Relaxed structures: Co3PtCu

Hydrostatic pressure was applied to Co3PtCu. The atoms and the lattice relaxed at each pressure.

Co3PtCu (R3m), spin-polarized, relaxed in PBEsol (VASP):
{"group": "R3m", "cell": {"a": 2.579, "c": 30.83}, "sites": [["Co", "3a", 0, 0, 0.199], ["Co", "3a", 0, 0, 0.8049], ["Co", "3a", 0, 0, 0.9971], ["Cu", "3a", 0, 0, 0.5986], ["Pt", "3a", 0, 0, 0.4003]]}

Co3PtCu (R3m), at 2.5 GPa, spin-polarized, relaxed in r2SCAN (VASP):
{"group": "R3m", "cell": {"a": 2.587, "c": 31.179}, "sites": [["Co", "3a", 0, 0, 0.003], ["Co", "3a", 0, 0, 0.1949], ["Co", "3a", 0, 0, 0.8012], ["Cu", "3a", 0, 0, 0.4017], ["Pt", "3a", 0, 0, 0.5993]]}

Co3PtCu (R3m), at 2.5 GPa, spin-polarized, relaxed in PBEsol (VASP):
{"group": "R3m", "cell": {"a": 2.57, "c": 30.697}, "sites": [["Co", "3a", 0, 0, 0.003], ["Co", "3a", 0, 0, 0.195], ["Co", "3a", 0, 0, 0.8009], ["Cu", "3a", 0, 0, 0.4014], ["Pt", "3a", 0, 0, 0.5997]]}

Co3PtCu (R3m), at 5 GPa, spin-polarized, relaxed in r2SCAN (VASP):
{"group": "R3m", "cell": {"a": 2.578, "c": 31.044}, "sites": [["Co", "3a", 0, 0, 0.0031], ["Co", "3a", 0, 0, 0.1949], ["Co", "3a", 0, 0, 0.801], ["Cu", "3a", 0, 0, 0.4017], ["Pt", "3a", 0, 0, 0.5993]]}

Co3PtCu (R3m), at 5 GPa, spin-polarized, relaxed in PBEsol (VASP):
{"group": "R3m", "cell": {"a": 2.562, "c": 30.572}, "sites": [["Co", "3a", 0, 0, 0.0031], ["Co", "3a", 0, 0, 0.195], ["Co", "3a", 0, 0, 0.8008], ["Cu", "3a", 0, 0, 0.4014], ["Pt", "3a", 0, 0, 0.5997]]}

Co3PtCu (R3m), at 7.5 GPa, spin-polarized, relaxed in r2SCAN (VASP):
{"group": "R3m", "cell": {"a": 2.569, "c": 30.915}, "sites": [["Co", "3a", 0, 0, 0.0032], ["Co", "3a", 0, 0, 0.1948], ["Co", "3a", 0, 0, 0.8009], ["Cu", "3a", 0, 0, 0.4017], ["Pt", "3a", 0, 0, 0.5993]]}

Co3PtCu (R3m), at 7.5 GPa, spin-polarized, relaxed in PBEsol (VASP):
{"group": "R3m", "cell": {"a": 2.555, "c": 30.454}, "sites": [["Co", "3a", 0, 0, 0.0031], ["Co", "3a", 0, 0, 0.195], ["Co", "3a", 0, 0, 0.8007], ["Cu", "3a", 0, 0, 0.4014], ["Pt", "3a", 0, 0, 0.5998]]}

Co3PtCu (R3m), at 10 GPa, spin-polarized, relaxed in r2SCAN (VASP):
{"group": "R3m", "cell": {"a": 2.561, "c": 30.794}, "sites": [["Co", "3a", 0, 0, 0.1992], ["Co", "3a", 0, 0, 0.8052], ["Co", "3a", 0, 0, 0.9967], ["Cu", "3a", 0, 0, 0.5983], ["Pt", "3a", 0, 0, 0.4006]]}

Co3PtCu (R3m), at 10 GPa, spin-polarized, relaxed in PBEsol (VASP):
{"group": "R3m", "cell": {"a": 2.548, "c": 30.343}, "sites": [["Co", "3a", 0, 0, 0.1994], ["Co", "3a", 0, 0, 0.8051], ["Co", "3a", 0, 0, 0.9968], ["Cu", "3a", 0, 0, 0.5986], ["Pt", "3a", 0, 0, 0.4002]]}
